Computed properties of GeCd2Zn3O6 (R3)

GeCd2Zn3O6 was derived from MgCd2Zn3O6 (R3; itself made from CdZnO2 by substitution) by replacing Mg by Ge.

r2SCAN: meta-GGA DFT (our DFT code), gave the structure
HSE06: hybrid DFT (our DFT code), relaxed for itself
PBEsol: plane-wave DFT (our DFT code), relaxed for itself

Computing times, on virtual CPUs of a shared AMD EPYC server
Method | k-points | One run
r2SCAN (our DFT code) | 7×7×7 | 2.7 min on 1 CPU
PBEsol (our DFT code) | 7×7×7 | 98 s on 1 CPU
r2SCAN (our DFT code, second run) | 7×7×7 | 78 s on 1 CPU
HISS (our DFT code) | 7×7×7 | 74 s on 8 CPUs
HSE06 (our DFT code) | 7×7×7 | 1.7 min on 8 CPUs
HSE06 (VASP) | 6×6×6 | not given
One run is the wall time to compute the 12-atom cell from scratch, at fixed geometry with those k-points, plus any analysis of its bands, orbitals and charges, which differs between methods. HSE06 (VASP) takes its exact exchange from every second k-point along each axis.

An atom moved by 0.9 Å as the cell relaxed, so its bonds may not be those that it was built with.

Property | r2SCAN | HSE06 | PBEsol
Band gap (eV) | 1.89 | 2.52 | 1.53
Formation energy (eV/atom) | −1.383 | −1.265 | −1.248
Volume per atom (Å³) | 13.53 | 13.66 | 13.43
Harmonic-mean electron mass (m_e) | 2.018 | 1.916 | n/a
Harmonic-mean hole mass (m_e) | 0.85 | 0.84 | n/a

In r2SCAN the gap is indirect.

At 0 K, r2SCAN finds no imaginary vibration at the zone centre.

The crystal is trigonal (R3). Its primitive cell in POSCAR format:
GeCd2Zn3O6
1.0
2.8467 1.6436 5.7822
-2.8467 1.6436 5.7822
0 -3.2871 5.7822
O Ge Zn Cd
6 1 3 2
Direct
0.6798 0.6798 0.6798
0.1804 0.4143 0.7509
0.9538 0.9538 0.9538
0.4143 0.7509 0.1804
0.2983 0.2983 0.2983
0.7509 0.1804 0.4143
0.4996 0.4996 0.4996
0.0002 0.3235 0.6717
0.3235 0.6717 0.0002
0.6717 0.0002 0.3235
0.8163 0.8163 0.8163
0.1755 0.1755 0.1755

Zn has 4 O at 1.94 to 2.05 Å; Ge has 3 O at 1.86 Å.